Relaxed structures: BaHfO2

Films of BaHfO2 with (11-20) faces were cut to different thicknesses. Each has the bulk's composition, and bare surfaces. Indices refer to the conventional cell of the ordered crystal (R3m). The in-plane lattice was held at the bulk's, and all atoms relaxed.

BaHfO2 (R3m), relaxed in PBEsol (Quantum ESPRESSO):
{"group": "R3m", "cell": {"a": 3.653, "c": 20.388}, "sites": [["Ba", "3a", 0, 0, 0.4969], ["Hf", "3a", 0, 0, 0.996], ["O", "3a", 0, 0, 0.0919], ["O", "3a", 0, 0, 0.6651]]}

The (11-20) surface of BaHfO2 (R3m), 3.7 Å film, relaxed in PBEsol (Quantum ESPRESSO):
8
Lattice="7.1164 -0.0035 0 -1.872 6.0436 0 0 0 14.8265" pbc="T T F"
Ba 1.505 5.687 6.207
Hf 5.519 3.638 7.32
O -0.819 5.563 7.298
O 4.659 1.723 7.397
O 3.723 4.745 7.43
Hf 6.455 0.616 7.507
O 0.117 2.541 7.529
Ba 2.441 2.665 8.62

The (11-20) surface of BaHfO2 (R3m), 5.5 Å film, relaxed in PBEsol (Quantum ESPRESSO):
12
Lattice="7.1164 -0.0035 0 -1.872 6.0436 0 0 0 16.653" pbc="T T F"
Ba 2.983 0.306 5.75
O 4.343 2.306 6.357
O -0.911 4.996 6.658
Hf 6.041 3.011 6.803
O -0.263 1.922 8.327
Ba 2.754 3.219 8.327
O 3.537 5.515 8.327
Hf -1.721 5.857 8.327
Hf 6.041 3.011 9.85
O -0.911 4.996 9.995
O 4.343 2.306 10.296
Ba 2.983 0.306 10.903

The (11-20) surface of BaHfO2 (R3m), 7.3 Å film, relaxed in PBEsol (Quantum ESPRESSO):
16
Lattice="7.1164 -0.0035 0 -1.872 6.0436 0 0 0 18.4795" pbc="T T F"
Ba 3.361 0.071 6.046
O 4.438 2.366 6.367
Hf 6.049 3.224 6.927
O -0.885 5.232 6.892
Ba 2.633 2.995 8.133
O 3.179 5.508 8.075
O -0.221 1.921 8.245
Hf 5.046 5.862 8.461
Hf 5.982 2.841 10.019
O -1.157 4.943 10.235
Ba 1.697 6.016 10.346
O 4.115 2.487 10.405
Hf 6.985 0.203 11.552
O 0.051 2.21 11.587
O 3.502 5.387 12.112
Ba 2.425 3.093 12.434
